Relaxed structures: GaAl4As5

The amount of Ge in GaAl4As5 was varied, by putting it in place of one As atom (next to 3 Al and 1 Ga) in cells of 20 and 10 atoms. In each cell the atoms and the lattice relaxed.

Ge substituting for As (next to 3 Al and 1 Ga) in GaAl4As5 (Imm2), 10% Ge, relaxed in LDA (VASP):
20
Lattice="5.6094 -3.9997 0.0012 -5.6125 -4.0041 -0.015 -2.8207 -2.0193 -10.028" pbc="T T T"
Ga -8.373 -6.029 -10.016
Ga -2.838 -6.024 -10.029
Al -0.017 -8.017 -8.031
Ge -7.029 -6.02 -8.047
As -1.423 -6.016 -8.045
Al -0.012 -4.018 -8.033
Al -2.829 -6.013 -6.042
As -4.219 -4.001 -6.034
As 1.384 -4.015 -6.016
Al -2.783 -2.006 -6.015
Al -0.015 -8.01 -4.031
As -1.42 -6.009 -4.034
Al -0.012 -4.01 -4.006
As -1.419 -2.007 -3.989
Al -2.812 -6.009 -2.018
Al 2.791 -6.009 -1.984
As -4.225 -4.01 -2.035
As 1.391 -4.004 -1.997
As -1.397 -6.019 -0.023
As -1.398 -1.991 -0.005

Ge substituting for As (next to 3 Al and 1 Ga) in GaAl4As5 (Imm2), 20% Ge, relaxed in LDA (VASP):
10
Lattice="0 3.9515 0 5.7002 0 -0.0028 2.855 -1.9757 -10.0282" pbc="T T T"
Ga 2.889 1.976 -10.024
Al 5.769 0 -8.041
Ge 4.237 1.976 -8.032
As 7.116 0 -5.996
Al 2.859 1.976 -6.007
Al 5.683 0 -4.01
As 4.259 1.976 -3.993
As 1.41 0 -2.018
Al 2.836 1.976 -2.001
As 4.294 1.976 -0.032
